Relaxed structures: InGa2As3

The amount of Sn in strained InGa2As3 was varied, by putting it in place of one Ga atom (site 1 of 2) in cells of 24 and 12 atoms. In each cell the atoms and the lattice normal to the strained plane relaxed.

Sn substituting for Ga (site 1 of 2) in InGa2As3 (Cm), under +0.8% of biaxial strain in the (10-10) plane ({211} on the underlying cubic axes), 12.5% Sn, relaxed in PBEsol:
24
Lattice="-4.1366 -0.0047 -7.2054 -4.1366 0.0047 7.2054 4.1366 10.1712 0.0064" pbc="T T T"
In -2.062 6.744 -5.998
Ga -4.137 3.319 -4.804
Ga -2.041 0.101 -3.59
As -2.075 2.558 -3.599
As 0 9.406 -2.534
In 0 6.761 -2.414
Ga -2.041 3.338 -1.217
As -2.07 5.802 -1.201
Sn -4.137 0.037 -0.007
Ga 0 0.103 -0.031
As 0 2.566 0.009
As -4.137 2.668 0.003
In -2.074 6.749 1.207
As -2.186 9.404 1.281
As 2.186 9.404 1.281
Ga -4.137 3.31 2.433
As -4.137 5.76 2.411
As 0 5.789 2.417
Ga -2.095 0.106 3.616
As -2.062 2.563 3.607
In 0 6.803 4.803
As 0 9.453 4.815
Ga -2.095 3.343 5.989
As -2.066 5.806 6.005

Sn substituting for Ga (site 1 of 2) in InGa2As3 (Cm), under +0.8% of biaxial strain in the (10-10) plane ({211} on the underlying cubic axes), 12.5% Sn, relaxed in r2SCAN:
24
Lattice="-4.1366 0.0017 -7.2391 -4.1366 -0.0017 7.2391 4.1366 10.1712 -0.0026" pbc="T T T"
In -2.061 6.747 -6.034
Ga -4.137 3.322 -4.829
Ga -2.045 0.103 -3.609
As -2.074 2.56 -3.616
As 0 9.411 -2.551
In 0 6.761 -2.435
Ga -2.043 3.341 -1.225
As -2.07 5.804 -1.21
Sn -4.137 0.037 -0.01
Ga 0 0.102 -0.027
As 0 2.565 0.007
As -4.137 2.665 0.003
In -2.075 6.745 1.206
As -2.182 9.406 1.278
As 2.182 9.406 1.278
Ga -4.137 3.309 2.441
As -4.137 5.756 2.419
As 0 5.786 2.424
Ga -2.092 0.101 3.63
As -2.062 2.558 3.623
In 0 6.797 4.817
As 0 9.454 4.83
Ga -2.094 3.339 6.014
As -2.067 5.802 6.029

Sn substituting for Ga (site 1 of 2) in InGa2As3 (Cm), under +0.8% of biaxial strain in the (10-10) plane ({211} on the underlying cubic axes), 25% Sn, relaxed in PBEsol:
12
Lattice="-4.1366 0 0 0 -0.0159 7.3385 2.0683 10.1791 -3.6916" pbc="T T T"
As 0 9.366 -2.308
As -2.068 5.778 -1.23
As 0 2.678 0.021
As -2.068 9.403 1.04
In -2.068 6.753 1.179
As 0 5.814 2.438
Ga 0 3.347 2.478
Ga -2.068 0.116 3.681
As -2.068 2.571 3.678
In 0 6.709 4.876
Ga -2.068 3.319 6.086
Sn 0 0.024 7.293

Sn substituting for Ga (site 1 of 2) in InGa2As3 (Cm), under +0.8% of biaxial strain in the (10-10) plane ({211} on the underlying cubic axes), 25% Sn, relaxed in r2SCAN:
12
Lattice="-4.1366 0 0 0 -0.0085 7.4005 2.0683 10.1754 -3.7126" pbc="T T T"
As 0 9.372 -2.305
As -2.068 5.775 -1.235
As 0 2.67 0.033
As -2.068 9.41 1.048
In -2.068 6.754 1.183
Ga 0 3.354 2.504
As 0 5.825 2.468
Ga -2.068 0.117 3.699
As -2.068 2.575 3.721
In 0 6.716 4.921
Ga -2.068 3.323 6.146
Sn 0 0.017 7.351
